Relaxed structures: LaYBiTe

In LaYBiTe, one Te atom in 7 was replaced by P, Se or Br. All runs used one cell of 28 atoms, in which the atoms and the lattice relaxed.

LaYBiTe (R3m), relaxed in r2SCAN+D3(BJ) (our DFT code):
{"group": "R3m", "cell": {"a": 4.509, "c": 22.077}, "sites": [["Bi", "3a", 0, 0, 0.7544], ["La", "3a", 0, 0, 0.0006], ["Te", "3a", 0, 0, 0.2445], ["Y", "3a", 0, 0, 0.4989]]}

LaYBiTe (R3m), relaxed in HSE06 (our DFT code):
{"group": "R3m", "cell": {"a": 4.516, "c": 22.102}, "sites": [["Bi", "3a", 0, 0, 0.2455], ["La", "3a", 0, 0, 0.9994], ["Te", "3a", 0, 0, 0.7555], ["Y", "3a", 0, 0, 0.5012]]}

LaYBiTe (R3m), relaxed in LDA (CP2K):
{"group": "R3m", "cell": {"a": 4.438, "c": 21.695}, "sites": [["Bi", "3a", 0, 0, 0.245], ["La", "3a", 0, 0, 0.9996], ["Te", "3a", 0, 0, 0.7559], ["Y", "3a", 0, 0, 0.501]]}

P substituting for Te in LaYBiTe (R3m), 1 in 7, relaxed in r2SCAN (our DFT code):
{"group": "R3", "cell": {"a": 11.95, "c": 22.047}, "sites": [["Bi", "3a", 0, 0, 0.7543], ["Bi", "9b", 0.0415, 0.2396, 0.4231], ["Bi", "9b", 0.1366, 0.7092, 0.7522], ["La", "3a", 0, 0, 0.0021], ["La", "9b", 0.0483, 0.2397, 0.6677], ["La", "9b", 0.1548, 0.7088, 0.9959], ["P", "3a", 0, 0, 0.2455], ["Te", "9b", 0.0497, 0.2384, 0.9112], ["Te", "9b", 0.1445, 0.7161, 0.2441], ["Y", "3a", 0, 0, 0.4965], ["Y", "9b", 0.0411, 0.2154, 0.1711], ["Y", "9b", 0.1419, 0.7156, 0.4982]]}

P substituting for Te in LaYBiTe (R3m), 1 in 7, relaxed in PBEsol (our DFT code):
{"group": "R3", "cell": {"a": 11.785, "c": 21.684}, "sites": [["Bi", "3a", 0, 0, 0.2458], ["Bi", "9b", 0.042, 0.8025, 0.9147], ["Bi", "9b", 0.1341, 0.4267, 0.2436], ["La", "3a", 0, 0, 0.9988], ["La", "9b", 0.0414, 0.8203, 0.6711], ["La", "9b", 0.1428, 0.4272, 0], ["P", "3a", 0, 0, 0.754], ["Te", "9b", 0.0502, 0.8115, 0.4227], ["Te", "9b", 0.1447, 0.4278, 0.7551], ["Y", "3a", 0, 0, 0.5026], ["Y", "9b", 0.0492, 0.809, 0.1675], ["Y", "9b", 0.1583, 0.4512, 0.4952]]}

P substituting for Te in LaYBiTe (R3m), 1 in 7, relaxed in r2SCAN+D3(BJ) (our DFT code):
{"group": "R3", "cell": {"a": 11.883, "c": 21.912}, "sites": [["Bi", "3a", 0, 0, 0.7543], ["Bi", "9b", 0.0413, 0.2397, 0.4231], ["Bi", "9b", 0.1364, 0.7091, 0.7522], ["La", "3a", 0, 0, 0.0019], ["La", "9b", 0.0484, 0.2396, 0.6674], ["La", "9b", 0.1544, 0.7085, 0.9959], ["P", "3a", 0, 0, 0.2455], ["Te", "9b", 0.0498, 0.2385, 0.9113], ["Te", "9b", 0.1446, 0.7163, 0.2441], ["Y", "3a", 0, 0, 0.4968], ["Y", "9b", 0.0409, 0.2157, 0.171], ["Y", "9b", 0.142, 0.7156, 0.4984]]}

P substituting for Te in LaYBiTe (R3m), 1 in 7, relaxed in HSE06 (our DFT code):
{"group": "R3", "cell": {"a": 11.904, "c": 21.933}, "sites": [["Bi", "3a", 0, 0, 0.2457], ["Bi", "9b", 0.0423, 0.8029, 0.9145], ["Bi", "9b", 0.1346, 0.4269, 0.2434], ["La", "3a", 0, 0, 0.9976], ["La", "9b", 0.0418, 0.8216, 0.6709], ["La", "9b", 0.1419, 0.4269, 0.9991], ["P", "3a", 0, 0, 0.7544], ["Te", "9b", 0.0496, 0.8115, 0.4227], ["Te", "9b", 0.145, 0.4285, 0.7554], ["Y", "3a", 0, 0, 0.5037], ["Y", "9b", 0.049, 0.8086, 0.1685], ["Y", "9b", 0.159, 0.4516, 0.4955]]}

P substituting for Te in LaYBiTe (R3m), 1 in 7, relaxed in LDA (CP2K):
{"group": "R3", "cell": {"a": 11.695, "c": 21.545}, "sites": [["Bi", "3a", 0, 0, 0.2451], ["Bi", "9b", 0.0421, 0.8027, 0.9138], ["Bi", "9b", 0.1345, 0.4268, 0.2431], ["La", "3a", 0, 0, 0.9982], ["La", "9b", 0.0415, 0.8202, 0.6708], ["La", "9b", 0.1429, 0.4272, 0.9996], ["P", "3a", 0, 0, 0.7548], ["Te", "9b", 0.0501, 0.8116, 0.4233], ["Te", "9b", 0.1447, 0.428, 0.7557], ["Y", "3a", 0, 0, 0.5033], ["Y", "9b", 0.0493, 0.8092, 0.1681], ["Y", "9b", 0.1582, 0.4511, 0.4956]]}

Se substituting for Te in LaYBiTe (R3m), 1 in 7, relaxed in r2SCAN (our DFT code):
{"group": "R3", "cell": {"a": 11.953, "c": 22.095}, "sites": [["Bi", "3a", 0, 0, 0.2455], ["Bi", "9b", 0.0444, 0.8057, 0.9134], ["Bi", "9b", 0.1382, 0.4276, 0.2443], ["La", "3a", 0, 0, 0.9989], ["La", "9b", 0.0441, 0.8158, 0.6683], ["La", "9b", 0.1425, 0.4277, 0.9994], ["Se", "3a", 0, 0, 0.7558], ["Te", "9b", 0.0491, 0.8102, 0.4224], ["Te", "9b", 0.1437, 0.4277, 0.7554], ["Y", "3a", 0, 0, 0.5021], ["Y", "9b", 0.0484, 0.8091, 0.1679], ["Y", "9b", 0.1508, 0.4403, 0.4985]]}

Se substituting for Te in LaYBiTe (R3m), 1 in 7, relaxed in PBEsol (our DFT code):
{"group": "R3", "cell": {"a": 11.789, "c": 21.73}, "sites": [["Bi", "3a", 0, 0, 0.7543], ["Bi", "9b", 0.0433, 0.2393, 0.4223], ["Bi", "9b", 0.1383, 0.7106, 0.7529], ["La", "3a", 0, 0, 0.0004], ["La", "9b", 0.0485, 0.2389, 0.6663], ["La", "9b", 0.1491, 0.7102, 0.9975], ["Se", "3a", 0, 0, 0.2448], ["Te", "9b", 0.0496, 0.239, 0.9115], ["Te", "9b", 0.1439, 0.7161, 0.2442], ["Y", "3a", 0, 0, 0.4985], ["Y", "9b", 0.0431, 0.2251, 0.1691], ["Y", "9b", 0.1428, 0.7153, 0.4997]]}

Se substituting for Te in LaYBiTe (R3m), 1 in 7, relaxed in r2SCAN+D3(BJ) (our DFT code):
{"group": "R3", "cell": {"a": 11.886, "c": 21.957}, "sites": [["Bi", "3a", 0, 0, 0.7545], ["Bi", "9b", 0.0438, 0.2391, 0.4224], ["Bi", "9b", 0.1389, 0.7109, 0.7532], ["La", "3a", 0, 0, 0.001], ["La", "9b", 0.0482, 0.2389, 0.6671], ["La", "9b", 0.1491, 0.7107, 0.9983], ["Se", "3a", 0, 0, 0.2442], ["Te", "9b", 0.0495, 0.239, 0.9113], ["Te", "9b", 0.1436, 0.7159, 0.2442], ["Y", "3a", 0, 0, 0.498], ["Y", "9b", 0.0437, 0.2263, 0.1683], ["Y", "9b", 0.1426, 0.7151, 0.499]]}

Se substituting for Te in LaYBiTe (R3m), 1 in 7, relaxed in HSE06 (our DFT code):
{"group": "R3", "cell": {"a": 11.905, "c": 21.979}, "sites": [["Bi", "3a", 0, 0, 0.7545], ["Bi", "9b", 0.0436, 0.2392, 0.4225], ["Bi", "9b", 0.1387, 0.711, 0.7532], ["La", "3a", 0, 0, 0.0013], ["La", "9b", 0.048, 0.239, 0.6671], ["La", "9b", 0.1494, 0.7106, 0.9982], ["Se", "3a", 0, 0, 0.2443], ["Te", "9b", 0.0495, 0.2388, 0.9113], ["Te", "9b", 0.1437, 0.7158, 0.2442], ["Y", "3a", 0, 0, 0.4976], ["Y", "9b", 0.0436, 0.226, 0.1683], ["Y", "9b", 0.1425, 0.7152, 0.4988]]}

Se substituting for Te in LaYBiTe (R3m), 1 in 7, relaxed in LDA (CP2K):
{"group": "R3", "cell": {"a": 11.698, "c": 21.586}, "sites": [["Bi", "3a", 0, 0, 0.245], ["Bi", "9b", 0.0439, 0.8049, 0.9129], ["Bi", "9b", 0.1374, 0.4274, 0.2437], ["La", "3a", 0, 0, 0.999], ["La", "9b", 0.0435, 0.8159, 0.6688], ["La", "9b", 0.143, 0.4278, 0.9998], ["Se", "3a", 0, 0, 0.756], ["Te", "9b", 0.0494, 0.8106, 0.423], ["Te", "9b", 0.144, 0.4277, 0.7557], ["Y", "3a", 0, 0, 0.5022], ["Y", "9b", 0.0487, 0.8095, 0.1676], ["Y", "9b", 0.1513, 0.4416, 0.4981]]}

Br substituting for Te in LaYBiTe (R3m), 1 in 7, relaxed in r2SCAN (our DFT code):
{"group": "R3", "cell": {"a": 11.988, "c": 22.139}, "sites": [["Bi", "3a", 0, 0, 0.7548], ["Bi", "9b", 0.0493, 0.237, 0.4199], ["Bi", "9b", 0.1448, 0.714, 0.7559], ["Br", "3a", 0, 0, 0.2445], ["La", "3a", 0, 0, 0.9996], ["La", "9b", 0.0485, 0.2376, 0.6671], ["La", "9b", 0.1393, 0.7152, 0.0016], ["Te", "9b", 0.0478, 0.2393, 0.9113], ["Te", "9b", 0.1424, 0.7155, 0.2445], ["Y", "3a", 0, 0, 0.5004], ["Y", "9b", 0.0486, 0.2465, 0.1637], ["Y", "9b", 0.143, 0.7143, 0.4992]]}

Br substituting for Te in LaYBiTe (R3m), 1 in 7, relaxed in PBEsol (our DFT code):
{"group": "R3", "cell": {"a": 11.817, "c": 21.753}, "sites": [["Bi", "3a", 0, 0, 0.2455], ["Bi", "9b", 0.0464, 0.8097, 0.9117], ["Bi", "9b", 0.1438, 0.4291, 0.2463], ["Br", "3a", 0, 0, 0.7564], ["La", "3a", 0, 0, 0.0009], ["La", "9b", 0.0475, 0.8083, 0.6667], ["La", "9b", 0.1439, 0.4289, 0.0005], ["Te", "9b", 0.0486, 0.8093, 0.4221], ["Te", "9b", 0.1425, 0.4279, 0.7551], ["Y", "3a", 0, 0, 0.4991], ["Y", "9b", 0.0478, 0.8097, 0.1664], ["Y", "9b", 0.1384, 0.4244, 0.501]]}

Br substituting for Te in LaYBiTe (R3m), 1 in 7, relaxed in r2SCAN+D3(BJ) (our DFT code):
{"group": "R3", "cell": {"a": 11.918, "c": 21.995}, "sites": [["Bi", "3a", 0, 0, 0.7548], ["Bi", "9b", 0.0488, 0.2372, 0.4201], ["Bi", "9b", 0.1441, 0.7136, 0.7556], ["Br", "3a", 0, 0, 0.244], ["La", "3a", 0, 0, 0.9996], ["La", "9b", 0.0485, 0.2376, 0.6669], ["La", "9b", 0.1403, 0.7147, 0.0012], ["Te", "9b", 0.048, 0.2392, 0.9113], ["Te", "9b", 0.1424, 0.7155, 0.2445], ["Y", "3a", 0, 0, 0.5004], ["Y", "9b", 0.0481, 0.2448, 0.1642], ["Y", "9b", 0.1431, 0.7144, 0.4994]]}

Br substituting for Te in LaYBiTe (R3m), 1 in 7, relaxed in HSE06 (our DFT code):
{"group": "R3", "cell": {"a": 11.94, "c": 22.038}, "sites": [["Bi", "3a", 0, 0, 0.7549], ["Bi", "9b", 0.0494, 0.2366, 0.4198], ["Bi", "9b", 0.1454, 0.7143, 0.7561], ["Br", "3a", 0, 0, 0.2447], ["La", "3a", 0, 0, 0.9991], ["La", "9b", 0.0485, 0.2374, 0.667], ["La", "9b", 0.1379, 0.7153, 0.0018], ["Te", "9b", 0.0477, 0.2395, 0.9112], ["Te", "9b", 0.1421, 0.7153, 0.2444], ["Y", "3a", 0, 0, 0.5008], ["Y", "9b", 0.0488, 0.247, 0.1635], ["Y", "9b", 0.1432, 0.7143, 0.4992]]}

Br substituting for Te in LaYBiTe (R3m), 1 in 7, relaxed in LDA (CP2K):
{"group": "R3", "cell": {"a": 11.73, "c": 21.616}, "sites": [["Bi", "3a", 0, 0, 0.7554], ["Bi", "9b", 0.0485, 0.2374, 0.421], ["Bi", "9b", 0.1438, 0.7134, 0.756], ["Br", "3a", 0, 0, 0.2431], ["La", "3a", 0, 0, 0.9995], ["La", "9b", 0.0483, 0.2377, 0.6668], ["La", "9b", 0.1405, 0.7145, 0.001], ["Te", "9b", 0.0479, 0.239, 0.9109], ["Te", "9b", 0.1425, 0.7153, 0.2441], ["Y", "3a", 0, 0, 0.5003], ["Y", "9b", 0.0478, 0.244, 0.1643], ["Y", "9b", 0.1428, 0.7142, 0.4994]]}
